Hexagonal WCu5 from first principles

The starting structure is that of MoAl5 (P6_322), with Mo replaced by W and Al replaced by Cu.

Method
Structure relaxed by PBE in the program VASP. Relaxed separately: the machine-learned potential PET-OMat-S.

Computing times, on virtual CPUs of a shared server
Method | k-points | One run
PBE (VASP) | 8×8×4 | 3.3 min on 1 CPU
r2SCAN (VASP) | 8×8×4 | 2.1 min on 8 CPUs
PET-OMat-S | n/a | under 1 s on 1 CPU
One run is the wall time to compute the 12-atom cell from scratch, at fixed geometry with those k-points, plus any analysis of its bands, orbitals and charges, which differs between methods.

The density of states is a broadened average over interpolated bands, and can be 20% or more from the value at the Fermi level itself.

Structure
The crystal is hexagonal (P6322). Its primitive cell in fractional coordinates:
a, b, c = 4.518, 4.518, 8.682 Å; α, β, γ = 90°, 90°, 120°
Cu 0.6694 0 0
Cu 0 0.6694 0
Cu 0.6694 0.6694 0.5
Cu 0 0 0.75
Cu 0.3306 0 0.5
Cu 0.6667 0.3333 0.25
Cu 0.3306 0.3306 0
Cu 0 0 0.25
Cu 0.3333 0.6667 0.75
Cu 0 0.3306 0.5
W 0.3333 0.6667 0.25
W 0.6667 0.3333 0.75

Properties
Formation energy (eV/atom): PBE gives 0.343, PET-OMat-S gives 0.333
Volume per atom (Å³): PBE gives 12.79, PET-OMat-S gives 12.69
Bulk modulus (GPa): PBE gives 167, PET-OMat-S gives 164
Density of states within 0.4 eV of E_F (states/eV per atom): PBE gives 0.69
Shear modulus (GPa): PBE gives 46, PET-OMat-S gives 46
Debye temperature from elasticity (K): PBE gives 296, PET-OMat-S gives 296
Highest phonon at Γ (cm⁻¹): PBE gives 227, PET-OMat-S gives 227

It has no band gap in PBE, and the states at the Fermi level are mainly W d and Cu d.

Stability
At 0 K, PBE finds no imaginary vibration at the zone centre. In PBE it is unstable against its elements.